Relaxed structures from a DFT study of S on O's site in Nb2O5 (C2/c)

They can include metastable forms and reference structures, such as a clean host or a free molecule. Learned potentials proposed many of the starting structures, and made any amorphous part.

A periodic cell (Nb20O49S), relaxed in r2SCAN:
70
Lattice="6.3972 -7.3394 0.0298 -7.8231 -2.4465 5.3619 -4.9713 -7.3394 -5.4214" pbc="T T T"
Nb -3.576 -11.022 -4.055
S -5.328 -7.404 -4.071
Nb -3.415 -6.062 -4.071
Nb -0.835 -13.4 -4.04
O -1.822 -14.985 -3.373
O -1.73 -10.147 -3.396
O 2.126 -11.97 -2.884
O -4.231 -9.614 -2.792
O -7.087 -9.994 -2.6
O -0.677 -12.493 -2.485
O -0.684 -7.613 -2.506
O -3.192 -11.9 -2.033
O 3.16 -9.424 -2.009
O -3.172 -6.982 -1.987
Nb -4.252 -13.401 -1.392
O -6.041 -12.672 -1.372
Nb 2.154 -10.956 -1.35
O 0.368 -10.232 -1.353
Nb -7.83 -8.511 -1.38
Nb -4.262 -8.465 -1.354
Nb 2.127 -6.07 -1.392
Nb -1.425 -10.923 -1.348
Nb -1.402 -6.088 -1.31
O 0.358 -5.311 -1.338
O -6.056 -7.782 -1.242
O -2.468 -14.321 -0.689
O -8.849 -11.892 -0.733
O -2.44 -9.401 -0.688
O 3.887 -6.975 -0.712
O -2.476 -4.564 -0.709
O -4.997 -14.956 -0.244
O -4.949 -10.053 -0.207
O 1.403 -7.612 -0.204
O -4.983 -5.165 -0.215
O 1.388 -2.653 -0.137
O -7.798 -9.528 0.131
O -1.466 -2.28 0.077
O -7.809 -14.412 0.164
O -1.417 -11.931 0.179
O -1.395 -7.051 0.231
O -10.269 -10.107 0.613
O -3.948 -12.603 0.666
O -3.929 -7.696 0.671
O 2.398 -5.238 0.674
O -3.962 -2.808 0.663
O -6.754 -11.791 1.301
Nb -4.974 -11.055 1.306
Nb -8.534 -11.044 1.319
O -0.358 -9.335 1.325
Nb 1.424 -8.586 1.333
O -6.746 -6.876 1.338
Nb -8.513 -6.117 1.305
Nb -4.966 -6.145 1.318
Nb -2.158 -3.718 1.334
Nb -2.136 -8.613 1.361
O -0.371 -4.443 1.353
O -3.182 -10.144 2
O -9.503 -7.694 1.986
O -3.162 -5.256 2.003
O -5.724 -9.508 2.446
O 0.662 -7.065 2.514
O -5.664 -4.632 2.497
O -8.541 -5.138 2.827
O -2.133 -7.618 2.89
O -4.65 -6.984 3.365
O -4.656 -2.085 3.356
O -1.056 -10.244 3.912
Nb -2.857 -10.926 4.037
Nb -2.846 -6.074 4.043
Nb -5.673 -3.607 4.012

A periodic cell (Nb20O49S, charge +2), relaxed in r2SCAN:
70
Lattice="6.3972 -7.3394 0.0298 -7.8231 -2.4465 5.3619 -4.9713 -7.3394 -5.4214" pbc="T T T"
S -5.151 -7.47 -4.53
Nb -0.879 -13.43 -4.093
Nb -3.604 -11.016 -4.04
O -1.779 -15.041 -3.415
O -1.716 -10.135 -3.414
O 2.047 -12.068 -2.876
O -4.213 -9.556 -2.828
O -7.122 -10.039 -2.576
O -0.674 -12.531 -2.539
O -0.67 -7.597 -2.489
O -3.19 -11.873 -2.044
O 3.106 -9.506 -2.042
O -3.178 -6.977 -2.029
O -6.01 -7.75 -1.527
Nb -4.23 -13.395 -1.402
O -6.032 -12.681 -1.381
Nb -1.429 -10.9 -1.422
O 0.367 -10.221 -1.375
Nb -7.81 -8.497 -1.393
Nb 2.113 -6.093 -1.394
Nb 2.08 -11.075 -1.31
Nb -4.237 -8.463 -1.344
Nb -1.385 -6.1 -1.27
O 0.359 -5.314 -1.291
O -8.89 -11.855 -0.753
O -2.428 -14.291 -0.689
O -2.414 -9.408 -0.677
O 3.869 -6.994 -0.732
O -2.496 -4.595 -0.7
O -4.985 -10.04 -0.256
O -4.945 -14.931 -0.233
O 1.387 -7.639 -0.189
O -5.032 -5.196 -0.185
O 1.378 -2.673 -0.136
O -1.356 -11.911 0.131
O -7.75 -9.489 0.129
O -1.561 -2.28 0.075
O -7.796 -14.422 0.152
O -1.391 -7.074 0.264
O -10.225 -10.069 0.644
O -3.919 -12.571 0.675
O -3.96 -7.696 0.669
O 2.422 -5.252 0.688
O -4 -2.849 0.661
O -6.767 -11.809 1.245
Nb -8.522 -11.014 1.329
Nb -5.014 -11.043 1.251
Nb 1.413 -8.616 1.345
Nb -11.064 -8.391 1.329
O -6.747 -6.887 1.334
Nb -8.442 -5.998 1.263
Nb -2.135 -8.624 1.369
Nb -4.961 -6.173 1.378
O -0.386 -4.436 1.351
Nb -2.188 -3.735 1.354
O -0.378 -9.374 1.483
O -3.204 -10.14 1.986
O -9.43 -7.596 2.029
O -3.196 -5.27 2.024
O -5.734 -9.535 2.441
O 0.705 -7.052 2.505
O -5.711 -4.581 2.542
O -8.384 -4.992 2.811
O -2.163 -7.626 2.908
O -4.679 -6.981 3.38
O -4.668 -2.066 3.398
Nb -3.073 -11.06 3.954
Nb -2.822 -6.094 4.043
Nb -5.617 -3.628 4.082
O -7.626 -2.796 4.614

A periodic cell (Nb20O49S, charge +4), relaxed in r2SCAN:
70
Lattice="6.3972 -7.3394 0.0298 -7.8231 -2.4465 5.3619 -4.9713 -7.3394 -5.4214" pbc="T T T"
Nb -0.883 -13.114 -4.18
Nb -3.668 -10.934 -4.03
Nb -3.234 -5.986 -4.014
S -6.287 -8.096 -3.919
O -1.457 -15.066 -3.467
O -1.724 -10.199 -3.402
O 2.02 -12.085 -2.893
O -4.229 -9.441 -2.884
O -7.159 -10.106 -2.552
O -0.701 -12.549 -2.474
O -0.74 -7.627 -2.47
O -3.232 -11.853 -2.024
O 3.17 -9.463 -2.04
O -3.227 -6.942 -2
Nb -4.195 -13.41 -1.385
O -6 -12.717 -1.449
Nb 2.14 -11.002 -1.386
Nb -1.417 -10.901 -1.393
O 0.376 -10.236 -1.373
Nb 2.115 -6.098 -1.429
O 0.353 -5.323 -1.377
Nb -7.834 -8.569 -1.267
Nb -4.235 -8.466 -1.282
O -6.03 -7.807 -1.327
Nb -1.387 -6.059 -1.304
O -2.405 -14.322 -0.668
O -8.848 -11.882 -0.722
O -2.413 -9.396 -0.706
O 3.935 -6.921 -0.75
O -2.42 -4.476 -0.724
O -4.967 -10.09 -0.253
O -4.934 -14.99 -0.23
O 1.458 -7.61 -0.195
O -4.93 -5.157 -0.166
O 1.399 -2.666 -0.169
O -7.591 -14.41 0.168
O -1.368 -11.874 0.209
O -7.803 -9.515 0.253
O -1.352 -6.981 0.274
O -1.464 -1.787 0.354
O -3.92 -2.801 0.635
O -3.926 -12.61 0.657
O -10.37 -10.15 0.669
O -3.922 -7.696 0.691
O 2.358 -5.213 0.673
O -6.802 -11.843 1.263
Nb -5.057 -11.095 1.256
O -0.357 -9.354 1.308
Nb 1.368 -8.63 1.318
Nb -2.115 -8.493 1.322
O -6.764 -6.913 1.323
Nb -8.444 -5.965 1.272
O -0.432 -4.352 1.262
Nb -2.274 -3.789 1.348
Nb -8.572 -11.066 1.361
Nb -5.017 -6.161 1.357
O -3.162 -10.129 1.932
O -9.471 -7.655 1.945
O -3.155 -5.316 2.047
O -5.701 -9.548 2.414
O 0.927 -7.07 2.491
O -5.679 -4.609 2.509
O -2.109 -7.643 2.913
O -8.521 -5.174 2.93
O -4.632 -6.99 3.386
O -4.626 -2.068 3.367
Nb -2.892 -10.799 3.736
Nb -2.823 -6.024 4.024
Nb -5.684 -3.601 4.032
O -1.115 -10.225 4.063

A periodic cell (Nb20O49S, charge -2), relaxed in r2SCAN:
70
Lattice="6.3972 -7.3394 0.0298 -7.8231 -2.4465 5.3619 -4.9713 -7.3394 -5.4214" pbc="T T T"
Nb -0.734 -13.405 -4.058
Nb -3.549 -11.064 -4.053
S -5.321 -7.5 -4.031
Nb -3.512 -6.056 -4.04
O -1.834 -15.012 -3.374
O -1.745 -10.163 -3.4
O 2.134 -11.947 -2.867
O -4.232 -9.678 -2.759
O -7.084 -10.014 -2.601
O -0.66 -12.513 -2.472
O -0.687 -7.629 -2.51
O -3.197 -11.934 -2.014
O 3.164 -9.418 -2.012
O -3.179 -6.991 -1.993
Nb -4.268 -13.433 -1.378
O -6.038 -12.65 -1.38
Nb -1.43 -10.953 -1.366
O 0.354 -10.234 -1.351
Nb -7.817 -8.508 -1.407
Nb 2.124 -6.073 -1.366
O 0.36 -5.305 -1.35
Nb 2.139 -10.958 -1.299
Nb -4.258 -8.498 -1.348
Nb -1.408 -6.103 -1.339
O -6.052 -7.795 -1.223
O -2.475 -14.335 -0.693
O -8.852 -11.896 -0.746
O -2.425 -9.403 -0.682
O 3.909 -6.967 -0.705
O -2.476 -4.59 -0.702
O -5.021 -14.973 -0.252
O -4.939 -10.055 -0.175
O 1.403 -7.628 -0.217
O -4.992 -5.166 -0.204
O 1.385 -2.679 -0.126
O -7.795 -9.53 0.115
O -1.469 -2.307 0.058
O -7.802 -14.39 0.161
O -1.437 -11.943 0.176
O -1.382 -7.063 0.209
O -10.262 -10.122 0.603
O -3.965 -12.622 0.68
O -3.92 -7.697 0.671
O 2.415 -5.268 0.686
O -3.954 -2.821 0.671
O -6.77 -11.78 1.278
Nb -4.994 -11.079 1.335
Nb -8.57 -11.027 1.286
Nb -2.117 -8.631 1.342
Nb 1.458 -8.569 1.348
O -6.751 -6.881 1.321
Nb -4.979 -6.162 1.336
Nb -8.536 -6.141 1.307
Nb -2.149 -3.737 1.321
O -0.345 -9.336 1.36
O -0.37 -4.456 1.351
O -3.172 -10.15 1.999
O -9.526 -7.701 1.982
O -3.158 -5.265 1.996
O -5.72 -9.516 2.468
O 0.644 -7.059 2.502
O -5.657 -4.646 2.516
O -8.529 -5.151 2.826
O -2.135 -7.615 2.875
O -4.651 -6.994 3.366
O -4.665 -2.091 3.358
O -1.063 -10.266 3.923
Nb -2.864 -10.938 4.024
Nb -2.833 -6.079 4.016
Nb -5.67 -3.607 4.041

A periodic cell (Nb20O49S, charge -1, atomic moments summing to 0.9 μB), relaxed in r2SCAN:
70
Lattice="6.3972 -7.3394 0.0298 -7.8231 -2.4465 5.3619 -4.9713 -7.3394 -5.4214" pbc="T T T"
Nb -0.763 -13.395 -4.056
Nb -3.556 -11.043 -4.056
S -5.328 -7.465 -4.062
Nb -3.484 -6.052 -4.053
O -1.83 -14.994 -3.375
O -1.737 -10.15 -3.398
O 2.133 -11.945 -2.87
O -4.23 -9.645 -2.774
O -7.085 -9.999 -2.603
O -0.663 -12.495 -2.481
O -0.686 -7.614 -2.509
O -3.192 -11.914 -2.025
O 3.159 -9.41 -2.01
O -3.178 -6.98 -1.994
Nb -4.259 -13.413 -1.384
O -6.039 -12.652 -1.379
Nb -1.426 -10.938 -1.358
O 0.359 -10.223 -1.351
Nb -7.824 -8.502 -1.398
Nb -4.258 -8.479 -1.352
Nb 2.126 -6.064 -1.377
Nb 2.145 -10.947 -1.32
Nb -1.407 -6.089 -1.328
O 0.357 -5.303 -1.345
O -6.05 -7.785 -1.238
O -2.471 -14.32 -0.692
O -8.847 -11.886 -0.743
O -2.432 -9.399 -0.685
O 3.899 -6.964 -0.709
O -2.478 -4.573 -0.705
O -5.011 -14.955 -0.249
O -4.944 -10.048 -0.191
O 1.405 -7.615 -0.211
O -4.989 -5.159 -0.209
O 1.391 -2.666 -0.134
O -7.794 -9.52 0.118
O -1.467 -2.295 0.062
O -7.804 -14.389 0.156
O -1.428 -11.934 0.178
O -1.391 -7.053 0.215
O -10.264 -10.115 0.605
O -3.957 -12.605 0.676
O -3.926 -7.69 0.671
O 2.406 -5.254 0.681
O -3.956 -2.809 0.666
O -6.765 -11.774 1.286
Nb -4.989 -11.061 1.321
Nb -8.561 -11.024 1.298
O -0.348 -9.323 1.346
Nb 1.449 -8.567 1.344
O -6.748 -6.873 1.33
Nb -8.53 -6.129 1.308
Nb -4.975 -6.147 1.327
Nb -2.151 -3.724 1.327
Nb -2.125 -8.618 1.352
O -0.369 -4.444 1.35
O -3.177 -10.141 2
O -9.512 -7.695 1.982
O -3.159 -5.258 1.999
O -5.721 -9.504 2.459
O 0.65 -7.055 2.509
O -5.658 -4.634 2.509
O -8.536 -5.139 2.826
O -2.134 -7.61 2.879
O -4.651 -6.983 3.365
O -4.658 -2.083 3.359
O -1.06 -10.247 3.912
Nb -2.86 -10.928 4.032
Nb -2.839 -6.065 4.024
Nb -5.675 -3.598 4.03

A periodic cell (Nb20O49S, charge +1, atomic moments summing to 0.7 μB), relaxed in r2SCAN:
70
Lattice="6.3972 -7.3394 0.0298 -7.8231 -2.4465 5.3619 -4.9713 -7.3394 -5.4214" pbc="T T T"
S -5.322 -7.443 -4.098
Nb -3.329 -6.013 -4.068
Nb -0.922 -13.363 -4.049
Nb -3.605 -10.993 -4.038
O -1.813 -14.995 -3.388
O -1.725 -10.15 -3.395
O 2.098 -12.012 -2.885
O -4.227 -9.579 -2.785
O -7.089 -10.007 -2.609
O -0.68 -12.517 -2.481
O -0.687 -7.616 -2.509
O -3.194 -11.889 -2.036
O 3.149 -9.462 -2.033
O -3.182 -6.992 -1.996
Nb -4.246 -13.398 -1.404
O -6.042 -12.684 -1.369
Nb -1.42 -10.913 -1.361
O 0.372 -10.235 -1.357
Nb -7.826 -8.519 -1.394
O -6.023 -7.764 -1.417
Nb 2.123 -6.088 -1.403
Nb 2.145 -10.988 -1.35
Nb -4.236 -8.474 -1.299
Nb -1.395 -6.105 -1.296
O 0.358 -5.326 -1.34
O -2.459 -14.324 -0.701
O -8.867 -11.89 -0.73
O -2.422 -9.408 -0.67
O 3.893 -6.992 -0.703
O -2.476 -4.58 -0.711
O -4.986 -14.97 -0.255
O -4.967 -10.054 -0.207
O 1.399 -7.623 -0.206
O -4.983 -5.178 -0.201
O 1.382 -2.649 -0.127
O -7.778 -9.516 0.123
O -1.484 -2.278 0.064
O -7.798 -14.434 0.17
O -1.396 -11.931 0.167
O -1.392 -7.066 0.245
O -10.265 -10.098 0.617
O -3.939 -12.611 0.658
O -3.936 -7.701 0.688
O 2.376 -5.232 0.673
O -3.968 -2.821 0.655
O -6.761 -11.806 1.285
Nb -4.983 -11.076 1.297
Nb -8.531 -11.048 1.315
Nb 1.421 -8.6 1.328
O -6.735 -6.901 1.31
Nb -8.476 -6.093 1.275
Nb -4.961 -6.146 1.341
Nb -2.17 -3.727 1.328
O -0.357 -9.358 1.379
Nb -2.127 -8.618 1.383
O -0.378 -4.445 1.354
O -3.183 -10.154 1.99
O -9.482 -7.68 1.992
O -3.173 -5.259 2.022
O -5.721 -9.529 2.441
O 0.677 -7.065 2.506
O -5.7 -4.625 2.512
O -8.504 -5.131 2.808
O -2.139 -7.623 2.909
O -4.657 -6.989 3.377
O -4.645 -2.086 3.361
Nb -2.893 -10.96 3.998
Nb -5.675 -3.604 4.023
O -1.093 -10.229 4.075
Nb -2.846 -6.078 4.055

A periodic cell (Nb20O49S, charge +3, atomic moments summing to 0.8 μB), relaxed in r2SCAN:
70
Lattice="6.3972 -7.3394 0.0298 -7.8231 -2.4465 5.3619 -4.9713 -7.3394 -5.4214" pbc="T T T"
S -5.135 -7.361 -4.618
Nb -1.007 -13.4 -4.101
Nb -3.66 -10.946 -4.037
O -1.765 -15.063 -3.413
O -1.739 -10.117 -3.425
O 2.045 -12.126 -2.888
O -4.278 -9.421 -2.935
O -0.717 -12.529 -2.545
O -7.131 -10.05 -2.549
O -0.666 -7.588 -2.471
O -3.23 -11.832 -2.06
O 3.073 -9.542 -2.043
O -3.16 -6.961 -2.02
Nb -1.437 -10.877 -1.455
O -6.013 -7.725 -1.501
Nb -4.205 -13.4 -1.401
O -6.021 -12.71 -1.364
O 0.364 -10.227 -1.399
Nb -7.81 -8.494 -1.383
Nb 2.098 -6.122 -1.418
Nb 2.042 -11.158 -1.311
Nb -4.249 -8.426 -1.344
O 0.368 -5.309 -1.285
Nb -1.369 -6.09 -1.229
O -2.411 -14.274 -0.686
O -8.858 -11.888 -0.75
O -2.427 -9.395 -0.701
O 3.854 -7.009 -0.732
O -2.487 -4.579 -0.693
O -4.984 -10.052 -0.319
O -4.906 -14.942 -0.207
O 1.389 -7.644 -0.184
O -5.032 -5.231 -0.18
O 1.346 -2.665 -0.177
O -1.347 -11.879 0.121
O -7.763 -9.485 0.143
O -1.536 -2.216 0.142
O -7.756 -14.502 0.16
O -1.387 -7.078 0.292
O -3.903 -12.565 0.678
O -10.224 -10.09 0.654
O -3.958 -7.713 0.665
O 2.367 -5.221 0.684
O -4.003 -2.862 0.657
O -6.759 -11.823 1.236
Nb -5.013 -11.037 1.202
Nb 1.403 -8.635 1.346
O -6.739 -6.882 1.348
Nb -8.403 -5.928 1.265
Nb -8.494 -11.008 1.351
Nb -2.133 -8.656 1.359
Nb -10.937 -8.379 1.353
Nb -4.949 -6.205 1.41
O -0.404 -4.426 1.351
Nb -2.213 -3.729 1.37
O -0.379 -9.399 1.468
O -3.222 -10.15 1.975
O -3.179 -5.291 2.044
O -9.374 -7.55 2.055
O -5.741 -9.546 2.409
O 0.723 -7.061 2.511
O -5.68 -4.583 2.521
O -8.363 -4.955 2.837
O -2.146 -7.669 2.916
O -4.672 -7.006 3.384
O -4.668 -2.063 3.401
Nb -3.172 -11.122 3.95
Nb -2.782 -6.157 4.047
Nb -5.532 -3.677 4.081
O -7.646 -2.777 4.65

A periodic cell (Nb20O49S, charge +6), relaxed in r2SCAN:
70
Lattice="6.3972 -7.3394 0.0298 -7.8231 -2.4465 5.3619 -4.9713 -7.3394 -5.4214" pbc="T T T"
Nb -0.957 -13.344 -4.052
Nb -3.582 -11.008 -4.073
Nb -3.231 -5.958 -4.01
S -5.896 -8.75 -3.727
O -1.787 -14.983 -3.378
O -1.869 -10.072 -3.371
O -4.515 -9.213 -3.195
O 2.001 -12.111 -2.873
O -6.845 -9.72 -2.899
O -0.774 -12.496 -2.476
O -0.674 -7.626 -2.525
O -3.284 -11.778 -2.036
O 3.173 -9.478 -2.029
O -3.217 -6.981 -2.033
Nb -4.29 -13.375 -1.408
O -6.073 -12.683 -1.358
Nb 2.067 -10.974 -1.4
Nb -1.487 -10.877 -1.38
O 0.328 -10.218 -1.422
O -6.018 -7.774 -1.428
Nb -1.281 -6.169 -1.388
Nb 2.157 -6.14 -1.425
Nb -7.904 -8.435 -1.321
O 0.412 -5.33 -1.342
Nb -4.235 -8.304 -1.06
O -2.375 -4.53 -0.752
O -2.432 -14.25 -0.665
O -8.873 -11.934 -0.675
O -2.461 -9.347 -0.688
O 3.95 -7.035 -0.64
O -4.971 -10.074 -0.324
O -4.926 -14.944 -0.217
O 1.43 -7.621 -0.208
O 1.424 -2.734 -0.197
O -4.894 -5.108 -0.119
O -7.82 -9.522 0.136
O -7.653 -14.585 0.214
O -1.382 -11.815 0.226
O -1.381 -6.991 0.25
O -1.162 -2.053 0.336
O -10.372 -10.124 0.635
O -3.834 -2.78 0.609
O -3.928 -12.572 0.673
O -3.958 -7.646 0.717
O 2.408 -5.239 0.704
Nb -2.259 -3.994 1.104
Nb -5.042 -11.062 1.214
O -6.789 -11.849 1.259
Nb -8.536 -11.075 1.259
Nb 1.476 -8.594 1.33
O -6.772 -6.89 1.27
Nb -8.461 -5.936 1.274
O -0.306 -9.349 1.393
Nb -2.01 -8.525 1.356
Nb -5.078 -6.062 1.444
O -0.409 -4.376 1.407
O -3.138 -10.121 1.975
O -9.46 -7.648 1.958
O -3.15 -5.254 2.123
O -5.675 -9.541 2.396
O 0.728 -7.07 2.521
O -5.727 -4.58 2.534
O -2.108 -7.615 2.915
O -8.499 -5.196 2.946
O -4.632 -7.008 3.394
O -4.528 -2.136 3.356
Nb -2.893 -10.849 3.758
O -1.112 -10.23 4.111
Nb -2.838 -6.143 4.138
Nb -5.693 -3.566 4.088

A periodic cell (Nb20O49S, charge +5, atomic moments summing to 0.7 μB), relaxed in r2SCAN:
70
Lattice="6.3972 -7.3394 0.0298 -7.8231 -2.4465 5.3619 -4.9713 -7.3394 -5.4214" pbc="T T T"
S -5.18 -8.203 -4.846
Nb -0.979 -13.361 -4.064
Nb -3.654 -10.991 -3.977
O -1.711 -15.056 -3.403
O -1.748 -10.11 -3.376
O 1.978 -12.132 -2.87
O -4.298 -9.438 -2.904
O -0.739 -12.515 -2.489
O -7.123 -10.05 -2.538
O -0.691 -7.549 -2.469
O 3.058 -9.511 -2.06
O -3.234 -11.827 -2.021
O -3.185 -6.923 -1.996
O -6.02 -7.712 -1.465
Nb -4.206 -13.418 -1.385
Nb -1.429 -10.835 -1.444
O 0.375 -10.21 -1.356
Nb -7.804 -8.486 -1.379
Nb 2.11 -6.15 -1.4
O -6.026 -12.711 -1.349
Nb 2.034 -11.173 -1.279
Nb -4.252 -8.406 -1.325
Nb -1.356 -6 -1.281
O 0.397 -5.29 -1.329
O -2.415 -14.259 -0.67
O -8.875 -11.913 -0.732
O -2.427 -9.359 -0.691
O 3.913 -7.027 -0.69
O -2.419 -4.454 -0.711
O -5.031 -10.037 -0.33
O -4.93 -14.954 -0.207
O 1.412 -7.618 -0.182
O -4.967 -5.211 -0.121
O 1.393 -2.683 -0.115
O -7.664 -14.589 0.19
O -1.35 -11.822 0.185
O -7.848 -9.48 0.154
O -1.366 -6.971 0.283
O -1.297 -1.883 0.293
O -3.884 -2.792 0.629
O -3.933 -12.552 0.679
O -10.379 -10.107 0.701
O -3.951 -7.715 0.684
O 2.399 -5.238 0.724
Nb -5.131 -11.078 1.136
O -6.855 -11.838 1.208
Nb -8.402 -5.897 1.219
Nb -2.042 -8.512 1.294
O -6.757 -6.915 1.323
O -0.425 -4.376 1.31
Nb -8.578 -10.969 1.356
O -0.341 -9.362 1.418
Nb 1.442 -8.604 1.36
Nb -10.997 -8.353 1.378
Nb -2.268 -3.777 1.417
Nb -4.988 -6.257 1.456
O -3.168 -10.132 1.918
O -9.434 -7.567 1.997
O -3.172 -5.293 2.096
O -5.68 -9.578 2.423
O 0.751 -7.049 2.499
O -5.724 -4.613 2.506
O -2.132 -7.652 2.91
O -8.464 -5.093 2.906
O -4.648 -7.024 3.405
O -4.663 -2.078 3.383
Nb -3.218 -10.967 3.61
Nb -5.526 -3.69 4.045
Nb -2.772 -6.172 4.111
O -7.608 -2.911 4.464

A periodic cell (Nb20O49S), relaxed in r2SCAN:
70
Lattice="6.3972 -7.3394 0.0298 -7.8231 -2.4465 5.3619 -4.9713 -7.3394 -5.4214" pbc="T T T"
Nb -3.563 -11.065 -4.054
Nb -3.52 -6.14 -4.085
Nb -0.714 -13.51 -4.044
O -5.308 -6.861 -4.039
O -1.741 -15.05 -3.405
O -1.738 -10.139 -3.395
O 2.187 -11.835 -2.985
O -4.241 -9.506 -2.892
O -7.155 -10.095 -2.588
O -0.739 -12.488 -2.536
O -0.698 -7.578 -2.514
O -3.228 -11.86 -2.022
O 3.226 -9.307 -2.013
O -3.22 -6.958 -2.041
Nb 2.156 -10.81 -1.476
Nb -4.227 -13.423 -1.382
O -6.009 -12.681 -1.354
Nb -1.429 -10.94 -1.36
O 0.339 -10.15 -1.42
Nb -7.846 -8.556 -1.393
Nb -4.238 -8.494 -1.379
O -6.064 -7.882 -1.439
Nb -1.434 -6.037 -1.356
Nb 2.128 -6.123 -1.292
O 0.364 -5.344 -1.3
O -2.469 -4.487 -0.754
O -2.437 -14.32 -0.706
O -8.821 -11.871 -0.71
O -2.435 -9.409 -0.72
O 3.969 -6.969 -0.648
S -5.22 -5.394 -0.456
O -4.951 -14.979 -0.25
O -4.962 -10.068 -0.259
O 1.429 -7.653 -0.189
O 1.425 -2.724 -0.157
O -7.816 -9.526 0.145
O -7.789 -14.392 0.189
O -1.464 -11.94 0.183
O -1.458 -7.033 0.18
O -1.415 -2.164 0.186
O -3.965 -2.825 0.619
O -3.957 -12.587 0.674
O -10.324 -10.143 0.655
O -3.942 -7.819 0.727
O 2.446 -5.262 0.729
Nb -8.522 -11.052 1.343
Nb -4.927 -11.004 1.292
O -0.338 -9.357 1.321
Nb -8.545 -6.133 1.321
O -0.378 -4.437 1.341
Nb -2.19 -3.76 1.315
O -6.716 -11.738 1.353
Nb -2.119 -8.588 1.36
Nb 1.432 -8.638 1.365
O -6.81 -6.971 1.422
Nb -4.995 -6.339 1.503
O -3.123 -10.138 1.984
O -9.563 -7.687 1.963
O -3.177 -5.291 2.006
O -5.656 -9.461 2.478
O 0.712 -7.062 2.499
O -5.689 -4.686 2.55
O -2.104 -7.61 2.897
O -8.522 -5.149 2.856
O -4.664 -2.102 3.341
O -4.626 -7.01 3.483
Nb -5.66 -3.653 4.042
Nb -2.8 -10.943 4.07
O -1.024 -10.209 4.061
Nb -2.813 -6.07 4.08

A periodic cell (Nb20O49S, charge +2), relaxed in r2SCAN:
70
Lattice="6.3972 -7.3394 0.0298 -7.8231 -2.4465 5.3619 -4.9713 -7.3394 -5.4214" pbc="T T T"
Nb -0.734 -13.52 -4.075
Nb -3.626 -11.105 -4.091
O -5.33 -6.908 -4.106
Nb -3.579 -6.172 -4.081
O -1.76 -15.062 -3.411
O -1.71 -10.132 -3.425
O 2.15 -11.901 -2.938
O -4.243 -9.542 -2.926
O -0.722 -12.49 -2.581
O -7.147 -10.104 -2.574
O -0.731 -7.582 -2.513
O 3.191 -9.343 -2.052
O -3.206 -11.86 -2.047
O -3.261 -6.966 -2.049
Nb -1.445 -10.825 -1.569
Nb 2.166 -10.842 -1.456
O -6.061 -7.849 -1.483
Nb -4.217 -13.419 -1.388
O 0.329 -10.145 -1.446
Nb -7.846 -8.536 -1.429
Nb -4.275 -8.521 -1.419
O -5.992 -12.656 -1.327
Nb 2.068 -6.19 -1.257
Nb -1.457 -6.075 -1.343
O 0.319 -5.349 -1.295
O -2.398 -14.282 -0.71
O -8.826 -11.855 -0.706
O -2.456 -9.46 -0.677
O 3.932 -6.992 -0.668
O -2.666 -4.613 -0.702
S -5.683 -5.255 -0.323
O -4.917 -14.917 -0.195
O -4.995 -10.025 -0.248
O 1.379 -7.689 -0.187
O 1.413 -2.736 -0.168
O -0.815 -12.059 0.009
O -7.802 -9.475 0.149
O -1.463 -2.241 0.119
O -7.788 -14.4 0.179
O -1.436 -7.073 0.179
O -3.769 -12.461 0.604
O -3.959 -7.691 0.632
O -3.994 -2.831 0.638
O -10.328 -10.131 0.657
O 2.425 -5.286 0.721
O -6.712 -11.734 1.327
Nb -8.494 -10.979 1.285
Nb -4.936 -10.984 1.288
Nb -8.575 -6.197 1.312
O -0.423 -4.475 1.3
Nb -2.229 -3.751 1.323
O -0.367 -9.371 1.377
Nb 1.411 -8.656 1.398
Nb -2.113 -8.584 1.363
O -6.785 -6.969 1.45
Nb -4.976 -6.434 1.67
O -3.163 -10.095 1.992
O -9.557 -7.662 1.996
O -3.233 -5.292 2.01
O -5.672 -9.444 2.462
O 0.698 -7.059 2.501
O -5.713 -4.676 2.55
O -8.514 -5.097 2.767
O -2.162 -7.574 2.881
O -4.665 -2.091 3.358
O -4.693 -6.998 3.547
Nb -2.811 -10.949 4.041
Nb -5.683 -3.659 4.044
O -1.048 -10.207 4.08
Nb -2.788 -6.043 4.103

A periodic cell (Nb20O49S, charge +4), relaxed in r2SCAN:
70
Lattice="6.3972 -7.3394 0.0298 -7.8231 -2.4465 5.3619 -4.9713 -7.3394 -5.4214" pbc="T T T"
Nb -3.524 -11.006 -4.06
O -5.276 -6.916 -4.061
Nb -3.544 -6.051 -4.091
Nb -0.633 -13.527 -4.024
O -1.734 -15.021 -3.397
O -1.726 -10.135 -3.43
O -4.306 -9.497 -3.036
O 2.118 -11.961 -2.798
O -7.053 -9.972 -2.568
O -0.683 -12.507 -2.516
O -0.697 -7.577 -2.548
O -3.243 -11.856 -2.07
O 3.155 -9.324 -2.069
O -3.191 -6.971 -2.083
Nb -4.295 -13.395 -1.486
Nb -4.206 -8.5 -1.502
O -6.111 -12.693 -1.449
Nb -1.392 -10.977 -1.393
Nb 2.263 -10.823 -1.362
Nb -7.777 -8.438 -1.357
O -5.976 -7.733 -1.371
Nb -1.435 -6.045 -1.395
O 0.377 -5.348 -1.381
O 0.411 -10.35 -1.237
Nb 2.008 -6.262 -0.948
O -2.53 -14.294 -0.774
O -8.85 -11.888 -0.761
O -2.445 -9.419 -0.759
O 3.957 -6.981 -0.664
O -2.536 -4.552 -0.673
O 1.427 -2.759 -0.254
O -5.018 -14.896 -0.245
O -5.019 -9.936 -0.192
O 1.347 -7.809 -0.192
O -7.826 -14.42 0.143
O -7.8 -9.507 0.126
O -1.371 -7.062 0.126
O -1.379 -2.118 0.091
O -1.429 -11.936 0.167
O -3.864 -7.688 0.492
O -4.003 -12.55 0.591
O -10.341 -10.112 0.576
O 2.443 -5.303 0.721
O -3.883 -2.768 0.65
O -6.979 -7.003 1.068
Nb -2.026 -8.599 1.235
Nb -8.669 -6.056 1.247
Nb -8.504 -11.027 1.297
Nb -4.962 -11.025 1.267
S -4.762 -5.139 1.289
O -0.316 -4.473 1.309
Nb -1.981 -3.526 1.284
O -6.731 -11.747 1.359
O -0.315 -9.405 1.382
Nb 1.46 -8.711 1.535
Nb -5.329 -7.607 1.647
O -3.289 -5.08 1.922
O -3.172 -10.086 1.958
O -9.598 -7.645 1.958
O 0.658 -7.059 2.416
O -5.656 -4.42 2.352
O -5.678 -9.357 2.488
O -2.224 -7.571 2.747
O -8.546 -5.121 2.806
O -4.774 -7.054 3.404
O -4.612 -2.071 3.385
Nb -2.775 -10.85 3.934
O -1.004 -10.183 4.016
Nb -2.878 -6.13 4.023
Nb -5.642 -3.613 4.172
